Computed properties of Y2Ni3Cu (P63/mmc)

The starting structure is a calculated one from the Alexandria database (agm005682159).

How was it computed?
Our DFT code relaxed the cell in r2SCAN, with our DFT code's soft PAW datasets, plane waves to 500 eV, Gaussian smearing of 0.1 eV. That geometry also served for the hybrid HSE06 (our DFT code). A copy was also relaxed with PBEsol (our DFT code).

Computing times, on virtual CPUs of a shared AMD EPYC server
Method | k-points | One run
r2SCAN (our DFT code) | 7×7×4 | 57 s on 1 CPU
r2SCAN (VASP) | 7×7×4 | not given
PBEsol (our DFT code) | 7×7×4 | 28 s on 1 CPU
r2SCAN+rVV10 (our DFT code) | 7×7×4 | 30 s on 1 CPU
HSE06 (our DFT code) | 7×7×4 | 52 s on 8 CPUs
One run is the wall time to compute the 12-atom cell from scratch, at fixed geometry with those k-points, plus any analysis of its bands, orbitals and charges, which differs between methods.

The properties listed below are for a state with no moment on Ni. HSE06 tends to make a metal's bands too wide and its moments too large, so a GGA is often nearer to measurement. The density of states is a broadened average over interpolated bands, and can be 20% or more from the value at the Fermi level itself.

What does the calculation predict?
Formation energy (eV/atom): r2SCAN gives −0.329, PBEsol gives −0.375
Volume per atom (Å³): r2SCAN gives 15.48, PBEsol gives 15.10
Bulk modulus (GPa): PBEsol gives 124
Density of states within 0.4 eV of E_F (states/eV per atom): r2SCAN gives 0.57, HSE06 gives 0.40, PBEsol gives 0.60
Shear modulus (GPa): PBEsol gives 49
Debye temperature from elasticity (K): PBEsol gives 341

It has no band gap in r2SCAN, and the states at the Fermi level are mainly Ni d and Y d. It has none in HSE06 either.

What is known of its stability?
At 0 K, PBEsol finds no imaginary vibration at the zone centre.

Where are the atoms?
The crystal is hexagonal (P63/mmc). Its primitive cell in fractional coordinates:
a, b, c = 5.136, 5.136, 8.132 Å; α, β, γ = 90°, 90°, 120°
Ni 0.8348 0.6695 0.25
Ni 0.1652 0.3305 0.75
Ni 0.1652 0.8348 0.75
Ni 0.8348 0.1652 0.25
Ni 0.3305 0.1652 0.25
Ni 0.6695 0.8348 0.75
Cu 0 0 0
Cu 0 0 0.5
Y 0.3333 0.6667 0.0604
Y 0.6667 0.3333 0.9396
Y 0.6667 0.3333 0.5604
Y 0.3333 0.6667 0.4396